Mn2FeAs (F-43m)

The starting structure is a calculated one from the Open Quantum Materials Database.

How was it computed?
PBEsol: plane-wave DFT (our DFT code), gave the structure
PET-OMat-S: machine-learned potential, relaxed for itself

Computing times, on virtual CPUs of a shared AMD EPYC server
Method | k-points | One run
PBEsol (our DFT code) | 12×12×12 | 40 s on 1 CPU
r2SCAN (VASP) | 12×12×12 | not given
OFR2 (VASP) | 12×12×12 | not given
PET-OMat-S | n/a | under 1 s on 1 CPU
One run is the wall time to compute the 4-atom cell from scratch, at fixed geometry with those k-points, plus any analysis of its bands, orbitals and charges, which differs between methods.

The formation energy's elemental references include antiferromagnetic fcc Mn. The density of states is a broadened average over interpolated bands, and can be 20% or more from the value at the Fermi level itself. Bulk Mn2FeAs was computed with parallel spins. At its relaxed geometry under PBEsol, one antiparallel start ends within 15 meV per magnetic atom, so the true order is left open.

Where are the atoms?
The crystal is cubic (F-43m). Its primitive cell in fractional coordinates:
a, b, c = 3.983, 3.983, 3.983 Å; α, β, γ = 60°, 60°, 60°
Mn 0 0 0
Mn 0.75 0.75 0.75
Fe 0.5 0.5 0.5
As 0.25 0.25 0.25

What is known of its stability?
At 0 K, PBEsol finds no imaginary vibration at the zone centre.

What does the calculation predict?
Formation energy (eV/atom): PBEsol gives −0.116, PET-OMat-S gives −0.087
Spin moment per atom (μB): PBEsol gives 0.75
Volume per atom (Å³): PBEsol gives 11.17, PET-OMat-S gives 11.67
Bulk modulus (GPa): PBEsol gives 236, PET-OMat-S gives 187
Density of states at E_F (states/eV per atom): PBEsol gives 0.78
Shear modulus (GPa): PBEsol gives 88, PET-OMat-S gives 74
Debye temperature from elasticity (K): PBEsol gives 470, PET-OMat-S gives 432

It has no band gap in PBEsol, and the states at the Fermi level are mainly Mn d and Fe d. The hybrid HISS in our DFT code has no result, as its electronic state failed the program's own checks. The hybrid HSE06 in our DFT code has no result, as its electronic state failed the program's own checks.